Computed properties of YScGe2 (Amm2)

YScGe2 was modelled from ScGe (Cmcm) by replacing 50% of the Sc by Y in an ordered pattern.

Method
Structure relaxed by r2SCAN in our DFT code. Relaxed separately: the hybrid HSE06 (our DFT code), PBEsol (our DFT code) and the machine-learned potential SevenNet-0.

Computing times, on virtual CPUs of a shared AMD EPYC server
Method | k-points | One run
r2SCAN (our DFT code) | 10×10×10 | 84 s on 1 CPU
r2SCAN (GPAW) | 10×10×10 | not given
PBEsol (our DFT code) | 10×10×10 | 46 s on 1 CPU
r2SCAN+SOC (our DFT code) | 10×10×10 | 88 s on 2 CPUs
MS-B86bl (VASP) | 10×10×10 | not given
HSE06 (our DFT code) | 8×8×8 | 56 s on 4 CPUs
SevenNet-0 | n/a | under 1 s on 1 CPU
One run is the wall time to compute the 4-atom cell from scratch, at fixed geometry with those k-points, plus any analysis of its bands, orbitals and charges, which differs between methods.

The Fermi velocity is from interpolated bands, which at times puts it 10 to 20% too low. HSE06 tends to make a metal's bands too wide and its moments too large, so a GGA is often nearer to measurement. The density of states is a broadened average over interpolated bands, and can be 20% or more from the value at the Fermi level itself.

Structure
The crystal is orthorhombic (Amm2). Its primitive cell in extended XYZ format, in Å:
4
Lattice="0 0 3.8679 2.0804 5.215 0 -2.0804 5.215 0" pbc="T T T"
Sc 0 1.425 0.967
Y 0 8.984 2.901
Ge 0 4.323 0.967
Ge 0 6.128 2.901

Stability
At 0 K, r2SCAN finds no imaginary vibration at the zone centre.

Properties
Property | r2SCAN | HSE06 | PBEsol | SevenNet-0
Formation energy (eV/atom) | −0.924 | −0.921 | −0.916 | −0.875
Volume per atom (Å³) | 20.98 | 20.89 | 20.39 | 21.20
Bulk modulus (GPa) | n/a | 91 | 92 | 83
Density of states at E_F (states/eV per atom) | 0.48 | 0.40 | 0.51 | n/a
Shear modulus (GPa) | n/a | 62 | 59 | 21
Debye temperature from elasticity (K) | n/a | 398 | 389 | 240
Highest phonon at Γ (cm⁻¹) | 232 | 238 | 235 | 182
Mean Fermi velocity (10⁵ m/s) | 4.8 | 5.8 | 4.5 | n/a

It has no band gap in r2SCAN, and the states at the Fermi level are mainly Sc d and Y d. It has none in HSE06 either. TM in the program VASP has no result, as its relaxation didn't settle in 14 steps.